CdPb3Se3Te (R3m)

CdPb3Se3Te was modelled from CdZn3Se3Te (R3m; itself made from CdZn3Se4 by substitution) by replacing Zn by Pb.

Structure relaxed by PBEsol in our DFT code. Also run on that structure: the hybrid HSE06 (VASP). Relaxed separately: the machine-learned potential PET-MAD-S 1.6 and r2SCAN (our DFT code).

Computing times, on virtual CPUs of a shared AMD EPYC server
Method | k-points | One run
PBEsol (our DFT code) | 4×4×4 | 27 s on 1 CPU
r2SCAN (our DFT code) | 4×4×4 | 62 s on 1 CPU
v2-sregTM (VASP) | 4×4×4 | not given
HSE06 (VASP) | 2×2×2 | not given
PET-MAD-S 1.6 | n/a | under 1 s on 1 CPU
One run is the wall time to compute the 8-atom cell from scratch, at fixed geometry with those k-points, plus any analysis of its bands, orbitals and charges, which differs between methods.

The cell's proportions changed by 48% as it relaxed. Spin-orbit coupling is left out of the properties listed below, though the crystal holds Pb and Te.

Band gap (eV): PBEsol gives 0.85, HSE06 gives 1.57, r2SCAN gives 1.34
Formation energy (eV/atom): PBEsol gives −0.375, PET-MAD-S 1.6 gives −0.545, r2SCAN gives −0.536
Volume per atom (Å³): PBEsol gives 30.79, PET-MAD-S 1.6 gives 32.84, r2SCAN gives 32.71
Mean static permittivity: PBEsol gives 26.6
Bulk modulus (GPa): PBEsol gives 27, PET-MAD-S 1.6 gives 23
Harmonic-mean electron mass (m_e): PBEsol gives 0.224, r2SCAN gives 0.262
Harmonic-mean hole mass (m_e): PBEsol gives 0.47, r2SCAN gives 0.64
Long-wavelength refractive index: PBEsol gives 3.66

In PBEsol the gap is indirect; the valence edge is mainly Se p and Te p; the conduction edge is mainly Pb p and Cd s. v2-sregTM in the program VASP disagrees on the harmonic-mean electron mass, giving 0.449 m_e.

At 0 K, PBEsol finds a vibration that is very soft or unstable, though PBEsol in the program VASP finds no imaginary vibration at the zone centre.

Trigonal, R3m (No. 160, hexagonal axes), with a = 10.111 Å, c = 8.346 Å
Pb 9b (0.0193, 0.5096, 0.061)
Se 9b (0.1467, 0.2935, 0.056)
Cd 3a (0, 0, 0.003)
Te 3a (0, 0, 0.645)

Cd has 3 Se at 2.61 and 1 Te at 2.99 Å.